Relaxed structures: TiSn3S2Se6

Sheets with different numbers of (100) layers were taken from layered TiSn3S2Se6, stacked as in the bulk. Indices refer to the conventional cell of the ordered crystal (Cm). Each sheet stands free in vacuum, and its atoms and in-plane lattice relaxed.

TiSn3S2Se6 (Cm), relaxed in rVV10 (our DFT code):
{"group": "Cm", "cell": {"a": 13.79, "b": 3.812, "c": 13.362, "beta": 120.31}, "sites": [["S", "2a", 0.1124, 0.5, 0.1298], ["S", "2a", 0.3797, 0.5, 0.0944], ["Se", "2a", 0.1339, 0, 0.9176], ["Se", "2a", 0.1363, 0, 0.3976], ["Se", "2a", 0.1366, 0.5, 0.6531], ["Se", "2a", 0.3616, 0, 0.3391], ["Se", "2a", 0.3661, 0.5, 0.6003], ["Se", "2a", 0.3721, 0, 0.8616], ["Sn", "2a", 0.0043, 0.5, 0.7585], ["Sn", "2a", 0.4987, 0.5, 0.4979], ["Sn", "2a", 0.499, 0, 0.2427], ["Ti", "2a", 0.4994, 0.5, 0.0075]]}

TiSn3S2Se6 (Cm), relaxed in r2SCAN+D3(BJ) (our DFT code):
{"group": "Cm", "cell": {"a": 13.998, "b": 3.723, "c": 12.979, "beta": 118.98}, "sites": [["S", "2a", 0.1094, 0.5, 0.1309], ["S", "2a", 0.3841, 0.5, 0.0991], ["Se", "2a", 0.1285, 0, 0.3938], ["Se", "2a", 0.129, 0, 0.9122], ["Se", "2a", 0.1298, 0.5, 0.6499], ["Se", "2a", 0.3684, 0, 0.3435], ["Se", "2a", 0.373, 0.5, 0.6044], ["Se", "2a", 0.3767, 0, 0.8621], ["Sn", "2a", 0.004, 0.5, 0.7577], ["Sn", "2a", 0.4982, 0, 0.2426], ["Sn", "2a", 0.4989, 0.5, 0.4981], ["Ti", "2a", 0.4998, 0.5, 0.0056]]}

A sheet of TiSn3S2Se6 (Cm), 1 layer, relaxed in HSE06+D3 (VASP):
12
Lattice="12.9113 0 0 0 3.7126 0 0 0 16.2734" pbc="T T F"
Se 4.205 0 6.515
Se 7.544 1.856 6.502
Se 10.92 0 6.592
S 0.927 1.856 6.829
Sn 6.438 0 8.073
Sn 3.142 1.856 8.114
Sn 9.756 1.856 8.104
Ti 0.071 0 8.199
S 2.09 0 9.543
Se 8.628 0 9.668
Se 5.337 1.856 9.671
Se 11.955 1.856 9.694

A sheet of TiSn3S2Se6 (Cm), 1 layer, relaxed in rVV10 (our DFT code):
12
Lattice="13.2175 0 0 0 3.7809 0 0 0 16.2734" pbc="T T F"
Se 4.299 0 6.399
Se 7.74 1.89 6.397
Se 11.264 0 6.598
S 0.901 1.89 6.88
Sn 6.586 0 8.008
Sn 3.202 1.89 8.045
Sn 9.982 1.89 8.085
Ti 0.106 0 8.355
S 2.159 0 9.59
Se 8.794 0 9.693
Se 5.455 1.89 9.657
Se 12.21 1.89 9.798

A sheet of TiSn3S2Se6 (Cm), 1 layer, relaxed in r2SCAN+D3(BJ) (our DFT code):
12
Lattice="12.9605 0 0 0 3.7209 0 0 0 16.2734" pbc="T T F"
Se 4.222 0 6.51
Se 7.569 1.86 6.497
Se 10.957 0 6.577
S 0.936 1.86 6.823
Sn 6.464 0 8.081
Sn 3.156 1.86 8.12
Sn 9.793 1.86 8.1
Ti 0.069 0 8.19
S 2.097 0 9.549
Se 8.665 0 9.678
Se 5.359 1.86 9.687
Se 11.995 1.86 9.692

A sheet of TiSn3S2Se6 (Cm), 2 layers, relaxed in HSE06+D3 (VASP):
24
Lattice="12.9148 0 0 0 3.7116 0 0 0 22.2033" pbc="T T F"
Se 4.211 0 6.33
Se 7.537 1.856 6.311
Se 10.939 0 6.398
S 0.936 1.856 6.646
Sn 6.439 0 7.894
Sn 3.146 1.856 7.926
Sn 9.758 1.856 7.888
Ti 0.086 0 8.029
S 2.099 0 9.364
Se 8.643 0 9.463
Se 5.335 1.856 9.488
Se 11.958 1.856 9.496
Se 10.889 0 12.665
Se 1.336 1.856 12.689
Se 7.574 1.856 12.664
S 4.294 0 12.903
Sn 0.203 0 14.233
Sn 6.498 0 14.249
Ti 3.416 1.856 14.239
Sn 9.8 1.856 14.243
S 5.417 1.856 15.641
Se 2.417 0 15.769
Se 8.683 0 15.829
Se 12.004 1.856 15.812

A sheet of TiSn3S2Se6 (Cm), 2 layers, relaxed in rVV10 (our DFT code):
24
Lattice="13.2614 0 0 0 3.7908 0 0 0 22.2033" pbc="T T F"
Se 4.327 0 6.396
Se 7.732 1.895 6.392
Se 11.283 0 6.515
S 0.934 1.895 6.797
Sn 6.604 0 8.027
Sn 3.218 1.895 8.028
Sn 10.02 1.895 8.002
Ti 0.121 0 8.236
S 2.144 0 9.545
Se 8.868 0 9.651
Se 5.459 1.895 9.667
Se 12.279 1.895 9.683
Se 11.19 0 12.547
Se 1.336 1.895 12.497
Se 7.795 1.895 12.501
S 4.401 0 12.635
Ti 3.506 1.895 13.882
Sn 0.236 0 14.189
Sn 6.691 0 14.152
Sn 10.081 1.895 14.176
S 5.469 1.895 15.465
Se 2.547 0 15.58
Se 8.903 0 15.801
Se 12.328 1.895 15.802

A sheet of TiSn3S2Se6 (Cm), 2 layers, relaxed in r2SCAN+D3(BJ) (our DFT code):
24
Lattice="12.9688 0 0 0 3.7216 0 0 0 22.2033" pbc="T T F"
Se 4.229 0 6.415
Se 7.562 1.861 6.387
Se 10.992 0 6.472
S 0.95 1.861 6.738
Sn 6.465 0 7.984
Sn 3.161 1.861 8.021
Sn 9.798 1.861 7.958
Ti 0.094 0 8.129
S 2.111 0 9.472
Se 8.684 0 9.553
Se 5.36 1.861 9.593
Se 11.998 1.861 9.583
Se 10.93 0 12.6
Se 1.312 1.861 12.575
Se 7.616 1.861 12.586
S 4.327 0 12.768
Ti 3.419 1.861 14.066
Sn 0.206 0 14.169
Sn 6.53 0 14.181
Sn 9.843 1.861 14.192
S 5.414 1.861 15.539
Se 2.439 0 15.645
Se 8.714 0 15.781
Se 12.061 1.861 15.759
